Relaxed structures: K2NbBiO6

In K2NbBiO6, every Bi atom was replaced by As or Sb. Each began in the structure of K2NbBiO6, and the atoms and the lattice relaxed within its symmetry.

K2NbBiO6 (Fm-3m), relaxed in r2SCAN (VASP):
{"group": "Fm-3m", "cell": {"a": 8.159}, "sites": [["Bi", "4a", 0, 0, 0], ["K", "8c", 0.25, 0.25, 0.25], ["Nb", "4b", 0, 0, 0.5], ["O", "24e", 0, 0, 0.2571]]}

K2NbBiO6 (Fm-3m), relaxed in vdW-DF3-opt1 (Quantum ESPRESSO):
{"group": "Fm-3m", "cell": {"a": 8.165}, "sites": [["Bi", "4a", 0, 0, 0], ["K", "8c", 0.25, 0.25, 0.25], ["Nb", "4b", 0, 0, 0.5], ["O", "24e", 0, 0, 0.2577]]}

K2NbAsO6 (Fm-3m), relaxed in PBEsol (VASP):
{"group": "Fm-3m", "cell": {"a": 7.703}, "sites": [["As", "4a", 0, 0, 0], ["K", "8c", 0.25, 0.25, 0.25], ["Nb", "4b", 0, 0, 0.5], ["O", "24e", 0, 0, 0.2419]]}

K2NbAsO6 (Fm-3m), relaxed in vdW-DF3-opt1 (Quantum ESPRESSO):
{"group": "Fm-3m", "cell": {"a": 7.695}, "sites": [["As", "4a", 0, 0, 0], ["K", "8c", 0.25, 0.25, 0.25], ["Nb", "4b", 0, 0, 0.5], ["O", "24e", 0, 0, 0.2411]]}

K2NbSbO6 (Fm-3m), relaxed in r2SCAN (VASP):
{"group": "Fm-3m", "cell": {"a": 7.957}, "sites": [["K", "8c", 0.25, 0.25, 0.25], ["Nb", "4b", 0, 0, 0.5], ["O", "24e", 0, 0, 0.25], ["Sb", "4a", 0, 0, 0]]}

K2NbSbO6 (Fm-3m), relaxed in PBEsol (VASP):
{"group": "Fm-3m", "cell": {"a": 7.958}, "sites": [["K", "8c", 0.25, 0.25, 0.25], ["Nb", "4b", 0, 0, 0.5], ["O", "24e", 0, 0, 0.251], ["Sb", "4a", 0, 0, 0]]}

K2NbSbO6 (Fm-3m), relaxed in vdW-DF3-opt1 (Quantum ESPRESSO):
{"group": "Fm-3m", "cell": {"a": 7.96}, "sites": [["K", "8c", 0.25, 0.25, 0.25], ["Nb", "4b", 0, 0, 0.5], ["O", "24e", 0, 0, 0.2506], ["Sb", "4a", 0, 0, 0]]}

K2NbSbO6 (Fm-3m), held on the lattice of K2NbBiO6, relaxed in r2SCAN (VASP):
{"group": "Fm-3m", "cell": {"a": 8.159}, "sites": [["K", "8c", 0.25, 0.25, 0.25], ["Nb", "4b", 0, 0, 0.5], ["O", "24e", 0, 0, 0.2505], ["Sb", "4a", 0, 0, 0]]}

K2NbSbO6 (Fm-3m), held on the lattice of K2NbBiO6, relaxed in PBEsol (VASP):
{"group": "Fm-3m", "cell": {"a": 8.152}, "sites": [["K", "8c", 0.25, 0.25, 0.25], ["Nb", "4b", 0, 0, 0.5], ["O", "24e", 0, 0, 0.2515], ["Sb", "4a", 0, 0, 0]]}

K2NbSbO6 (Fm-3m), held on the lattice of K2NbBiO6, relaxed in vdW-DF3-opt1 (Quantum ESPRESSO):
{"group": "Fm-3m", "cell": {"a": 8.165}, "sites": [["K", "8c", 0.25, 0.25, 0.25], ["Nb", "4b", 0, 0, 0.5], ["O", "24e", 0, 0, 0.2514], ["Sb", "4a", 0, 0, 0]]}
